Nb4VC4 (I4/m)

Nb4VC4 was modelled from Hf4ZrC4 (I4/m) by replacing Hf by Nb, then replacing Zr by V.

How was it computed?
r2SCAN: meta-GGA DFT (VASP), gave the structure
PBEsol: plane-wave DFT (VASP), relaxed for itself
MACE-MPA-0: machine-learned potential, relaxed for itself

Computing times, on virtual CPUs of a shared Intel Xeon server
Method | k-points | One run
r2SCAN (VASP) | 8×8×8 | not given
r2SCAN (GPAW) | 8×8×8 | 2.7 min on 8 CPUs
PBEsol (VASP) | 8×8×8 | not given
r2SCAN-L (VASP) | 8×8×8 | not given
MACE-MPA-0 | n/a | under 1 s on 1 CPU
PBEsol+DMFT (w2dynamics) | 10×10×10 | not given
One run is the wall time to compute the 9-atom cell from scratch, at fixed geometry with those k-points, plus any analysis of its bands, orbitals and charges, which differs between methods. DMFT's k-points and times are for primitive cells, which can have fewer atoms, and one run covers its bands and all the iterations of its loop.

The formation energy's elemental references include diamond-cubic C. The density of states is a broadened average over interpolated bands, and can be 20% or more from the value at the Fermi level itself.

Where are the atoms?
The crystal is tetragonal (I4/m). Its primitive cell in JSON:
{"lattice_angstrom": [[-3.4576, 3.4576, 2.2421], [3.4576, -3.4576, 2.2421], [3.4576, 3.4576, -2.2421]], "species": ["C", "C", "C", "C", "V", "Nb", "Nb", "Nb", "Nb"], "fractional": [[0.0952, 0.7088, 0.804], [0.9048, 0.2912, 0.196], [0.2912, 0.0952, 0.3864], [0.7088, 0.9048, 0.6136], [0.0, 0.0, 0.0], [0.1906, 0.389, 0.5796], [0.8094, 0.611, 0.4204], [0.611, 0.1906, 0.8016], [0.389, 0.8094, 0.1984]]}

What is known of its stability?
At 0 K, MACE-MPA-0 finds no imaginary vibration in a supercell of 72 atoms.

What does the calculation predict?
Method | Formation energy (eV/atom) | Volume per atom (Å³) | Bulk modulus (GPa) | Density of states at E_F (states/eV per atom)
r2SCAN | −0.699 | 11.91 | n/a | 0.41
PBEsol | −0.641 | 11.62 | n/a | 0.42
MACE-MPA-0 | −0.592 | 12.03 | 227 | n/a

It has no band gap in r2SCAN, and the states at the Fermi level are mainly Nb d and V d. Dynamical mean-field theory (PBEsol+DMFT in w2dynamics; U = 3 eV and J = 0.48 eV on Nb d; U = 4.9 eV and J = 0.64 eV on V d) describes the paramagnet at 600 K. Such results depend on U and J. The paramagnet is a Fermi liquid. It has a mass enhancement of 1.2 and no large unscreened d moment.